Relaxed structures: Ca3PbF8

One point defect at a time was put into Ca3PbF8: Ca vacancy (site 2 of 2); F interstitial. The perfect cell has 24 atoms. Its lattice was held, and the atoms relaxed.

A neutral Ca vacancy (site 2 of 2) in Ca3PbF8 (P4/mmm), 24-atom cell, relaxed in PBE:
{"group": "I4", "cell": {"a": 5.61, "c": 22.773}, "sites": [["Ca", "2a", 0, 0, 0.75], ["Ca", "4b", 0, 0.5, 0.142], ["Ca", "4b", 0, 0.5, 0.3575], ["F", "8c", 0.1611, 0.2895, 0.0544], ["F", "8c", 0.1636, 0.7099, 0.9454], ["F", "8c", 0.2337, 0.2354, 0.6828], ["F", "8c", 0.236, 0.2377, 0.8166], ["Pb", "2a", 0, 0, 0.5007], ["Pb", "2a", 0, 0, 0.9996]]}

A neutral F interstitial in Ca3PbF8 (P4/mmm), 24-atom cell, spin-polarized, relaxed in PBE:
25
Lattice="-3.9667 3.9667 0 -3.9667 -3.9667 0 3.9667 0 11.3865" pbc="T T T"
Pb -2.097 -1.926 0.146
F -3.998 -1.989 1.482
F -4.074 1.892 1.534
F -6.044 0.06 1.613
F -1.98 -0.115 1.698
Ca -3.999 -0.04 2.947
Ca -0.036 -0.071 2.966
F -4.022 -2.049 4.156
F -3.961 1.924 4.254
F -2.019 -0.101 4.364
F -5.964 -0.044 4.382
Ca -1.958 1.9 5.639
Ca -1.948 -2.067 5.723
F -0.007 1.84 6.805
F 0.064 -2.082 6.969
F -1.891 -0.075 7.049
F 2.094 -0.192 7.212
Ca -3.771 -0.089 8.346
Ca 0.081 -0.08 8.379
F -2.69 -2.082 8.921
F -0.004 -2.173 9.706
F -1.71 0.41 9.84
F -0.447 3.164 10.478
F 0.88 -0.044 10.653
Pb -2.065 -1.919 11.164
